Relaxed structures: GaN

Superlattices of GaN and AlN were built with (0001) interfaces. Each has n planes of Ga and then n of Al, and n was varied. Each stands free: its atoms and lattice relaxed, so the two kinds of layer share one in-plane lattice. The two pure crystals are given unstrained, in the same structure.

AlGaN2 (P3m1), 4 + 4 superlattice, relaxed in PBEsol (Quantum ESPRESSO):
{"group": "P3m1", "cell": {"a": 3.149, "c": 20.365}, "sites": [["Al", "1a", 0, 0, 0.1296], ["Al", "1a", 0, 0, 0.3735], ["Al", "1c", "2/3", "1/3", 0.2516], ["Al", "1c", "2/3", "1/3", 0.4953], ["Ga", "1a", 0, 0, 0.6209], ["Ga", "1a", 0, 0, 0.8767], ["Ga", "1c", "2/3", "1/3", 0.0048], ["Ga", "1c", "2/3", "1/3", 0.7487], ["N", "1a", 0, 0, 0.2228], ["N", "1a", 0, 0, 0.4667], ["N", "1a", 0, 0, 0.717], ["N", "1a", 0, 0, 0.9729], ["N", "1c", "2/3", "1/3", 0.1013], ["N", "1c", "2/3", "1/3", 0.3448], ["N", "1c", "2/3", "1/3", 0.5886], ["N", "1c", "2/3", "1/3", 0.8449]]}
